Relaxed structures: Cd3ZnSe2Te2

In Cd3ZnSe2Te2, one Se atom in 8 (next to 3 Cd and 1 Zn) was replaced by S, Cl or I. All runs used one cell of 32 atoms, in which the atoms and the lattice relaxed.

Cd3ZnSe2Te2 (Pm), relaxed in r2SCAN:
{"group": "Pm", "cell": {"a": 7.244, "b": 4.402, "c": 7.597, "beta": 90.34}, "sites": [["Cd", "1a", 0.5127, 0, 0.6784], ["Cd", "1a", 0.9911, 0, 0.3437], ["Cd", "1b", 0.015, 0.5, 0.827], ["Se", "1a", 0.8819, 0, 0.674], ["Se", "1b", 0.3836, 0.5, 0.8412], ["Te", "1a", 0.3796, 0, 0.3229], ["Te", "1b", 0.8505, 0.5, 0.161], ["Zn", "1b", 0.4856, 0.5, 0.1518]]}

Cd3ZnSe2Te2 (Pm), relaxed in PBEsol:
{"group": "Pm", "cell": {"a": 7.176, "b": 4.362, "c": 7.531, "beta": 90.3}, "sites": [["Cd", "1a", 0.5126, 0, 0.6779], ["Cd", "1a", 0.9911, 0, 0.3439], ["Cd", "1b", 0.0151, 0.5, 0.8271], ["Se", "1a", 0.8818, 0, 0.6744], ["Se", "1b", 0.3837, 0.5, 0.8404], ["Te", "1a", 0.3797, 0, 0.3232], ["Te", "1b", 0.8509, 0.5, 0.1611], ["Zn", "1b", 0.4851, 0.5, 0.1519]]}

S substituting for Se (next to 3 Cd and 1 Zn) in Cd3ZnSe2Te2 (Pm), 1 in 8, relaxed in r2SCAN:
32
Lattice="-7.2015 0 7.5487 7.2514 0 7.596 7.2265 8.7833 0.0236" pbc="T T T"
S 2.778 2.196 1.202
Cd 3.675 4.328 2.401
Se -0.817 0.015 2.458
Cd -0.053 0.008 4.979
Cd -0.053 4.383 4.979
Cd 7.171 4.39 4.978
Te -4.47 0.012 5.131
Te 2.761 0.015 5.12
Te 2.761 4.377 5.12
Te -1.085 2.196 6.367
Zn 3.542 2.196 6.441
Te 6.185 2.196 6.387
Zn 3.521 6.581 6.426
Te 6.162 6.584 6.369
Zn 10.747 6.594 6.45
Zn -3.73 2.196 6.5
Se 2.815 2.196 8.795
Se 2.803 6.592 8.789
Se 10.03 6.583 8.813
Cd 0.155 2.196 8.882
Cd 7.453 2.196 8.895
Cd 0.133 6.578 8.884
Cd 7.36 6.597 8.908
Cd -3.527 0.063 9.95
Se -0.849 0.011 10.026
Se -0.849 4.381 10.026
Cd 3.761 4.393 10.034
Se 6.435 4.377 10.054
Cd 10.988 8.782 10.058
Cd -0.03 0.002 12.527
Te 2.781 4.38 12.727
Te 6.187 6.591 13.942

S substituting for Se (next to 3 Cd and 1 Zn) in Cd3ZnSe2Te2 (Pm), 1 in 8, relaxed in PBEsol:
32
Lattice="-7.1365 0 7.4854 7.1799 0 7.5266 7.1582 8.7046 0.0206" pbc="T T T"
S 2.752 2.176 1.198
Se -0.809 0.014 2.434
Cd 3.637 4.288 2.382
Cd -0.055 0.008 4.934
Cd -0.055 4.344 4.934
Cd 7.102 4.35 4.929
Te -4.429 0.013 5.086
Te 2.733 0.015 5.071
Te 2.733 4.337 5.071
Te -1.076 2.176 6.31
Te 6.128 2.176 6.329
Te 6.104 6.524 6.31
Zn -3.702 2.176 6.448
Zn 3.504 2.176 6.383
Zn 3.481 6.522 6.368
Zn 10.639 6.535 6.388
Se 2.786 2.176 8.723
Se 2.775 6.533 8.717
Se 9.933 6.524 8.738
Cd 0.151 2.176 8.802
Cd 7.382 2.176 8.814
Cd 0.13 6.518 8.805
Cd 7.288 6.539 8.826
Se -0.846 0.011 9.935
Cd -3.5 0.064 9.867
Se -0.846 4.341 9.935
Cd 3.721 4.354 9.949
Se 6.371 4.338 9.96
Cd 10.88 8.703 9.97
Cd -0.034 0.002 12.414
Te 2.751 4.339 12.613
Te 6.126 6.532 13.816

Cl substituting for Se (next to 3 Cd and 1 Zn) in Cd3ZnSe2Te2 (Pm), 1 in 8, relaxed in r2SCAN:
32
Lattice="-7.2522 0 7.6073 7.3037 0 7.6561 7.278 8.8569 0.0244" pbc="T T T"
Cl 2.764 2.214 1.133
Se 6.443 8.839 2.521
Cd 3.772 4.553 2.551
Cd -0.062 0.007 5.025
Cd -0.062 4.422 5.025
Cd 7.237 4.448 5.008
Te 2.764 0.019 5.213
Te 2.764 4.409 5.213
Te 2.779 8.838 5.189
Zn -3.701 2.214 6.332
Te -1.076 2.214 6.426
Te 6.237 2.214 6.377
Te 6.211 6.636 6.413
Zn 3.583 2.214 6.511
Zn 3.565 6.63 6.493
Zn 10.843 6.655 6.518
Se 2.816 6.643 8.844
Se 2.849 2.214 8.863
Cd 0.14 6.632 8.941
Se 10.094 6.643 8.869
Cd 0.179 2.214 8.965
Cd 7.252 2.214 8.983
Cd 7.418 6.653 8.965
Se -0.822 0.012 10.099
Se -0.822 4.417 10.099
Cd 3.768 4.434 10.092
Cd 11.046 8.851 10.117
Se 6.469 4.447 10.153
Cd 3.798 8.732 10.183
Cd 7.263 8.837 12.64
Te 2.805 4.447 12.821
Te 6.236 6.649 14.045

Cl substituting for Se (next to 3 Cd and 1 Zn) in Cd3ZnSe2Te2 (Pm), 1 in 8, relaxed in PBEsol:
32
Lattice="-7.1829 0 7.5398 7.2297 0 7.5841 7.2063 8.7791 0.0222" pbc="T T T"
Cl 2.737 2.195 1.136
Cd 3.73 4.512 2.529
Se 6.38 8.76 2.493
Cd -0.063 0.007 4.978
Cd -0.063 4.382 4.978
Cd 7.168 4.412 4.955
Te 2.752 8.76 5.14
Te 2.735 0.022 5.164
Te 2.735 4.368 5.164
Zn -3.678 2.195 6.3
Te 6.18 2.195 6.308
Te 6.15 6.577 6.35
Te -1.065 2.195 6.366
Zn 3.523 6.571 6.43
Zn 3.547 2.195 6.452
Zn 10.73 6.598 6.452
Se 2.821 2.195 8.79
Se 2.785 6.58 8.768
Se 9.992 6.588 8.79
Cd 0.177 2.195 8.876
Cd 7.179 2.195 8.893
Cd 0.135 6.573 8.856
Cd 7.342 6.596 8.878
Se -0.818 0.013 10
Se -0.818 4.377 10
Cd 3.729 4.394 10.007
Cd 10.935 8.775 10.029
Se 6.403 4.409 10.055
Cd 3.753 8.657 10.091
Cd 7.191 8.757 12.517
Te 2.776 4.408 12.702
Te 6.174 6.591 13.912

I substituting for Se (next to 3 Cd and 1 Zn) in Cd3ZnSe2Te2 (Pm), 1 in 8, relaxed in r2SCAN:
32
Lattice="-7.314 0 7.6675 7.3417 0 7.6937 7.3279 8.8942 0.0131" pbc="T T T"
I 2.779 2.224 1.232
Se 6.424 8.845 2.539
Cd 3.885 4.741 2.667
Cd -0.058 4.462 5.035
Cd 7.27 8.879 5.048
Cd 7.291 4.467 5.055
Te 2.796 8.854 5.181
Te 2.774 4.462 5.264
Te 10.102 8.88 5.277
Zn -3.647 2.224 6.178
Te -1.04 2.224 6.421
Te 6.234 2.224 6.383
Te 6.254 6.668 6.45
Zn 3.577 2.224 6.522
Zn 3.604 6.673 6.544
Zn 10.932 6.669 6.557
Se 2.83 2.224 8.883
Se 2.816 6.658 8.884
Se 10.144 6.683 8.897
Cd 0.134 2.224 9.025
Cd 0.131 6.675 8.999
Cd 7.459 6.666 9.012
Cd 7.063 2.224 9.053
Cd 3.738 0.004 10.122
Cd 3.738 4.443 10.122
Se -0.801 4.458 10.187
Se 6.438 4.496 10.219
Se 6.527 8.883 10.2
Cd 3.899 8.601 10.348
Cd 7.305 8.875 12.735
Te 2.809 4.487 12.861
Te 6.268 6.673 14.13

I substituting for Se (next to 3 Cd and 1 Zn) in Cd3ZnSe2Te2 (Pm), 1 in 8, relaxed in PBEsol:
32
Lattice="-7.2326 0 7.6007 7.2588 0 7.6255 7.2457 8.8164 0.0124" pbc="T T T"
I 2.753 2.204 1.219
Se 6.355 8.769 2.515
Cd 3.828 4.679 2.635
Cd -0.056 4.421 4.991
Cd 7.209 4.428 5.008
Cd 7.189 8.803 5.003
Te 2.766 8.774 5.133
Te 2.745 4.42 5.215
Te 9.991 8.804 5.228
Zn -3.616 2.204 6.144
Te 6.169 2.204 6.322
Te -1.022 2.204 6.367
Te 6.189 6.611 6.391
Zn 3.532 2.204 6.467
Zn 3.559 6.615 6.483
Zn 10.805 6.61 6.495
Se 2.796 2.204 8.814
Se 2.784 6.599 8.811
Se 10.03 6.626 8.824
Cd 0.128 2.204 8.944
Cd 0.126 6.617 8.918
Cd 7.372 6.608 8.93
Cd 6.998 2.204 8.966
Cd 3.694 0.003 10.039
Cd 3.694 4.405 10.039
Se -0.794 4.418 10.096
Se 6.368 4.456 10.128
Se 6.452 8.806 10.108
Cd 3.842 8.545 10.248
Cd 7.222 8.796 12.621
Te 2.779 4.45 12.746
Te 6.202 6.613 14.004
